CsKMnF6 (F-43m)

CsKMnF6 was modelled from Rb2MnF6 (Fm-3m) by replacing 50% of the Rb by Cs in an ordered pattern, then replacing Rb by K.

VASP relaxed the cell in PBEsol, with PBE PAW potentials (F, K_sv, Mn_pv, Cs_sv), a 520 eV cutoff, Gaussian smearing of 0.02 eV. That geometry also served for the hybrid PBE0 (VASP) and PBEsol+U (Quantum ESPRESSO; U = 3 eV on Mn 3d with atomic projectors). A copy was also relaxed with local-orbital PBE+U (SIESTA; U = 4.5 eV on Mn 3d).

Computing times, on virtual CPUs of a shared server
Method | k-points | One run
PBEsol (VASP) | 5×5×5 | not given
PBEsol+U (Quantum ESPRESSO) | 5×5×5 | 4.2 min on 1 CPU
PBE+U (SIESTA) | 5×5×5 | not given
r2SCAN (GPAW) | 5×5×5 | not given
PBE0 (VASP) | 3×3×3 | not given
One run is the wall time to compute the 9-atom cell from scratch, at fixed geometry with those k-points, plus any analysis of its bands, orbitals and charges, which differs between methods.

The formation energy's elemental references include antiferromagnetic fcc Mn. The spins were started parallel, and another order may lie lower.

The crystal is cubic (F-43m). Its primitive cell in extended XYZ format, in Å:
9
Lattice="0 4.2967 4.2967 4.2967 0 4.2967 4.2967 4.2967 0" pbc="T T T"
F 4.297 4.297 6.776
F 4.297 6.776 4.297
F 4.297 1.817 4.297
F 4.297 4.297 1.817
F 6.776 4.297 4.297
F 1.817 4.297 4.297
Mn 0 0 0
Cs 2.148 2.148 2.148
K 6.445 6.445 6.445

Mn has 6 F at 1.82 Å.

Property | PBEsol | PBE0 | PBEsol+U | PBE+U
Band gap (eV) | 2.52 | 6.24 | 3.00 | 3.31
Formation energy (eV/atom) | −2.711 | n/a | n/a | n/a
Spin moment per atom (μB) | 0.33 | 0.33 | 0.33 | 0.33
Volume per atom (Å³) | 17.63 | n/a | n/a | 18.58
Harmonic-mean electron mass (m_e) | n/a | n/a | n/a | 4.342

In PBEsol the valence edge is mainly Mn d and F p; the conduction edge is mainly Mn d.

At 0 K, the machine-learned potential MACE-MPA-0 finds no imaginary vibration in a supercell of 72 atoms.